Relaxed structures: Ta5NbN3

Biaxial strain was applied to Ta5NbN3 in the (001) plane. Positive strain is tensile. Indices refer to the conventional cell of the ordered crystal (Cm). On the hexagonal axes of the simpler crystal in which Nb and Ta aren't told apart, (001) is of the type {0001}. The atoms and the rest of the lattice relaxed, so that the only stress is the imposed one.

Ta5NbN3 (Cm), relaxed in r2SCAN (VASP):
{"group": "Cm", "cell": {"a": 5.29, "b": 9.191, "c": 4.944, "beta": 90.03}, "sites": [["N", "2a", 0.0019, 0, 0.9998], ["N", "4b", 0.4996, 0.1683, 0.5007], ["Nb", "2a", 0.1678, 0.5, 0.2479], ["Ta", "2a", 0.3324, 0, 0.7497], ["Ta", "4b", 0.1672, 0.1668, 0.246], ["Ta", "4b", 0.3321, 0.3334, 0.7546]]}

Ta5NbN3 (Cm), relaxed in LDA (SIESTA):
{"group": "Cm", "cell": {"a": 5.222, "b": 9.067, "c": 4.897, "beta": 90.1}, "sites": [["N", "2a", 0.0024, 0, 0.9993], ["N", "4b", 0.4995, 0.1684, 0.5009], ["Nb", "2a", 0.1667, 0.5, 0.2478], ["Ta", "2a", 0.3333, 0, 0.7496], ["Ta", "4b", 0.167, 0.1669, 0.2467], ["Ta", "4b", 0.3323, 0.3334, 0.7541]]}

Ta5NbN3 (Cm), -1% biaxial strain in the (001) plane, relaxed in r2SCAN (VASP):
{"group": "Cm", "cell": {"a": 5.237, "b": 9.099, "c": 4.99, "beta": 90.03}, "sites": [["N", "2a", 0.4981, 0.5, 0.0001], ["N", "4b", 0.0003, 0.3318, 0.4994], ["Nb", "2a", 0.3333, 0, 0.7526], ["Ta", "2a", 0.1667, 0.5, 0.2498], ["Ta", "4b", 0.1681, 0.1668, 0.245], ["Ta", "4b", 0.3325, 0.3329, 0.7544]]}

Ta5NbN3 (Cm), -1% biaxial strain in the (001) plane, relaxed in PBE (VASP):
{"group": "Cm", "cell": {"a": 5.253, "b": 9.124, "c": 5.011, "beta": 90.01}, "sites": [["N", "2a", 0.4986, 0.5, 0.0001], ["N", "4b", 0.0001, 0.332, 0.5003], ["Nb", "2a", 0.3333, 0, 0.2479], ["Ta", "2a", 0.1667, 0.5, 0.7501], ["Ta", "4b", 0.1679, 0.1667, 0.7546], ["Ta", "4b", 0.3327, 0.333, 0.246]]}

Ta5NbN3 (Cm), -1% biaxial strain in the (001) plane, relaxed in LDA (SIESTA):
{"group": "Cm", "cell": {"a": 5.169, "b": 8.976, "c": 4.94, "beta": 90.1}, "sites": [["N", "2a", 0.0023, 0, 0.9994], ["N", "4b", 0.4995, 0.1683, 0.5009], ["Nb", "2a", 0.1662, 0.5, 0.2474], ["Ta", "2a", 0.3337, 0, 0.7501], ["Ta", "4b", 0.1671, 0.167, 0.2463], ["Ta", "4b", 0.3322, 0.3332, 0.7544]]}

Ta5NbN3 (Cm), +1% biaxial strain in the (001) plane, relaxed in r2SCAN (VASP):
{"group": "Cm", "cell": {"a": 5.343, "b": 9.282, "c": 4.902, "beta": 90.04}, "sites": [["N", "2a", 0.498, 0.5, 0.0004], ["N", "4b", 0.0004, 0.3317, 0.4992], ["Nb", "2a", 0.3314, 0, 0.7517], ["Ta", "2a", 0.1683, 0.5, 0.2508], ["Ta", "4b", 0.1676, 0.1664, 0.2459], ["Ta", "4b", 0.3331, 0.3334, 0.7534]]}

Ta5NbN3 (Cm), +1% biaxial strain in the (001) plane, relaxed in PBE (VASP):
{"group": "Cm", "cell": {"a": 5.359, "b": 9.309, "c": 4.923, "beta": 90.01}, "sites": [["N", "2a", 0.0016, 0, 0.9999], ["N", "4b", 0.4998, 0.1681, 0.5005], ["Nb", "2a", 0.1684, 0.5, 0.2487], ["Ta", "2a", 0.332, 0, 0.7492], ["Ta", "4b", 0.1667, 0.1665, 0.2469], ["Ta", "4b", 0.3326, 0.3338, 0.7537]]}

Ta5NbN3 (Cm), +1% biaxial strain in the (001) plane, relaxed in LDA (SIESTA):
{"group": "Cm", "cell": {"a": 5.274, "b": 9.157, "c": 4.852, "beta": 90.1}, "sites": [["N", "2a", 0.0024, 0, 0.9992], ["N", "4b", 0.4995, 0.1684, 0.501], ["Nb", "2a", 0.1675, 0.5, 0.2484], ["Ta", "2a", 0.3325, 0, 0.749], ["Ta", "4b", 0.1667, 0.1665, 0.2471], ["Ta", "4b", 0.3326, 0.3336, 0.7536]]}

Ta5NbN3 (Cm), +2% biaxial strain in the (001) plane, relaxed in r2SCAN (VASP):
{"group": "Cm", "cell": {"a": 5.396, "b": 9.374, "c": 4.865, "beta": 90.05}, "sites": [["N", "2a", 0.0022, 0, 0.9995], ["N", "4b", 0.4995, 0.1684, 0.5008], ["Nb", "2a", 0.1691, 0.5, 0.2485], ["Ta", "2a", 0.3313, 0, 0.7488], ["Ta", "4b", 0.1667, 0.1664, 0.2469], ["Ta", "4b", 0.3325, 0.3338, 0.7538]]}

Ta5NbN3 (Cm), +2% biaxial strain in the (001) plane, relaxed in PBE (VASP):
{"group": "Cm", "cell": {"a": 5.412, "b": 9.401, "c": 4.885, "beta": 90.02}, "sites": [["N", "2a", 0.0017, 0, 0.9998], ["N", "4b", 0.4997, 0.1681, 0.5005], ["Nb", "2a", 0.1688, 0.5, 0.249], ["Ta", "2a", 0.3316, 0, 0.7488], ["Ta", "4b", 0.1665, 0.1663, 0.2474], ["Ta", "4b", 0.3327, 0.3339, 0.7533]]}

Ta5NbN3 (Cm), +2% biaxial strain in the (001) plane, relaxed in LDA (SIESTA):
{"group": "Cm", "cell": {"a": 5.326, "b": 9.248, "c": 4.811, "beta": 90.12}, "sites": [["N", "2a", 0.0025, 0, 0.999], ["N", "4b", 0.4994, 0.1684, 0.501], ["Nb", "2a", 0.1682, 0.5, 0.2487], ["Ta", "2a", 0.332, 0, 0.7486], ["Ta", "4b", 0.1664, 0.1663, 0.2477], ["Ta", "4b", 0.3328, 0.3339, 0.7532]]}

Ta5NbN3 (Cm), +2% biaxial strain in the (001) plane, other dimensions held, relaxed in r2SCAN (VASP):
{"group": "Cm", "cell": {"a": 5.396, "b": 9.374, "c": 4.944, "beta": 90.03}, "sites": [["N", "2a", 0.0023, 0, 0.9995], ["N", "4b", 0.4995, 0.1685, 0.5009], ["Nb", "2a", 0.1691, 0.5, 0.2486], ["Ta", "2a", 0.3312, 0, 0.7486], ["Ta", "4b", 0.1668, 0.1664, 0.2469], ["Ta", "4b", 0.3324, 0.3337, 0.7539]]}

Ta5NbN3 (Cm), +2% biaxial strain in the (001) plane, other dimensions held, relaxed in PBE (VASP):
{"group": "Cm", "cell": {"a": 5.412, "b": 9.401, "c": 4.967, "beta": 90.0}, "sites": [["N", "2a", 0.0018, 0, 0.0002], ["N", "4b", 0.4997, 0.1682, 0.4994], ["Nb", "2a", 0.1688, 0.5, 0.7509], ["Ta", "2a", 0.3315, 0, 0.2515], ["Ta", "4b", 0.1666, 0.1663, 0.7527], ["Ta", "4b", 0.3327, 0.3339, 0.2466]]}

Ta5NbN3 (Cm), +2% biaxial strain in the (001) plane, other dimensions held, relaxed in LDA (SIESTA):
{"group": "Cm", "cell": {"a": 5.326, "b": 9.248, "c": 4.897, "beta": 90.1}, "sites": [["N", "2a", 0.0026, 0, 0.9991], ["N", "4b", 0.4994, 0.1685, 0.501], ["Nb", "2a", 0.1679, 0.5, 0.2488], ["Ta", "2a", 0.3321, 0, 0.7484], ["Ta", "4b", 0.1665, 0.1664, 0.2476], ["Ta", "4b", 0.3327, 0.3338, 0.7532]]}
